Relaxed structures: Bi2Te2S

Biaxial strain was applied to Bi2Te2S in the (0001) plane. Positive strain is tensile. The atoms and the rest of the lattice relaxed, so that the only stress is the imposed one.

Bi2Te2S (R-3m), relaxed in PBE+D3(BJ) (VASP):
{"group": "R-3m", "cell": {"a": 4.247, "c": 29.394}, "sites": [["Bi", "6c", 0, 0, 0.3916], ["S", "3a", 0, 0, 0], ["Te", "6c", 0, 0, 0.214]]}

Bi2Te2S (R-3m), +1.2% biaxial strain in the (0001) plane, relaxed in PBE+D3(BJ) (VASP):
{"group": "R-3m", "cell": {"a": 4.298, "c": 28.975}, "sites": [["Bi", "6c", 0, 0, 0.3917], ["S", "3a", 0, 0, 0], ["Te", "6c", 0, 0, 0.2139]]}

Bi2Te2S (R-3m), +1.2% biaxial strain in the (0001) plane, relaxed in PBEsol+D3(BJ) (SIESTA):
{"group": "R-3m", "cell": {"a": 4.266, "c": 28.278}, "sites": [["Bi", "6c", 0, 0, 0.3921], ["S", "3a", 0, 0, 0], ["Te", "6c", 0, 0, 0.2118]]}

Bi2Te2S (R-3m), +2.4% biaxial strain in the (0001) plane, relaxed in PBE+D3(BJ) (VASP):
{"group": "R-3m", "cell": {"a": 4.349, "c": 28.565}, "sites": [["Bi", "6c", 0, 0, 0.3917], ["S", "3a", 0, 0, 0], ["Te", "6c", 0, 0, 0.2139]]}

Bi2Te2S (R-3m), +2.4% biaxial strain in the (0001) plane, relaxed in PBEsol+D3(BJ) (SIESTA):
{"group": "R-3m", "cell": {"a": 4.317, "c": 27.876}, "sites": [["Bi", "6c", 0, 0, 0.392], ["S", "3a", 0, 0, 0], ["Te", "6c", 0, 0, 0.2119]]}

Bi2Te2S (R-3m), +3.6% biaxial strain in the (0001) plane, relaxed in PBE+D3(BJ) (VASP):
{"group": "R-3m", "cell": {"a": 4.4, "c": 28.148}, "sites": [["Bi", "6c", 0, 0, 0.3916], ["S", "3a", 0, 0, 0], ["Te", "6c", 0, 0, 0.2139]]}

Bi2Te2S (R-3m), +3.6% biaxial strain in the (0001) plane, relaxed in r2SCAN+rVV10 (VASP):
{"group": "R-3m", "cell": {"a": 4.414, "c": 29.206}, "sites": [["Bi", "6c", 0, 0, 0.3902], ["S", "3a", 0, 0, 0], ["Te", "6c", 0, 0, 0.218]]}

Bi2Te2S (R-3m), +3.6% biaxial strain in the (0001) plane, relaxed in PBEsol+D3(BJ) (SIESTA):
{"group": "R-3m", "cell": {"a": 4.367, "c": 27.476}, "sites": [["Bi", "6c", 0, 0, 0.3919], ["S", "3a", 0, 0, 0], ["Te", "6c", 0, 0, 0.212]]}

Bi2Te2S (R-3m), +3.6% biaxial strain in the (0001) plane, other dimensions held, relaxed in PBE+D3(BJ) (VASP):
{"group": "R-3m", "cell": {"a": 4.4, "c": 29.395}, "sites": [["Bi", "6c", 0, 0, 0.3904], ["S", "3a", 0, 0, 0], ["Te", "6c", 0, 0, 0.2171]]}

Bi2Te2S (R-3m), +3.6% biaxial strain in the (0001) plane, other dimensions held, relaxed in PBEsol+D3(BJ) (SIESTA):
{"group": "R-3m", "cell": {"a": 4.367, "c": 28.663}, "sites": [["Bi", "6c", 0, 0, 0.3912], ["S", "3a", 0, 0, 0], ["Te", "6c", 0, 0, 0.2145]]}
